Relaxed structures: BaSrMg4Bi4

In BaSrMg4Bi4, every Bi atom was replaced by P, As or Sb. Each began in the structure of BaSrMg4Bi4, and the atoms and the lattice relaxed within its symmetry.

BaSrMg4Sb4 (P-3m1), held on the lattice of BaSrMg4Bi4, relaxed in PBE (VASP):
{"group": "P-3m1", "cell": {"a": 4.886, "c": 16.365}, "sites": [["Ba", "1b", 0, 0, 0.5], ["Mg", "2d", "1/3", "2/3", 0.3068], ["Mg", "2d", "1/3", "2/3", 0.8187], ["Sb", "2d", "1/3", "2/3", 0.1261], ["Sb", "2d", "1/3", "2/3", 0.6384], ["Sr", "1a", 0, 0, 0]]}
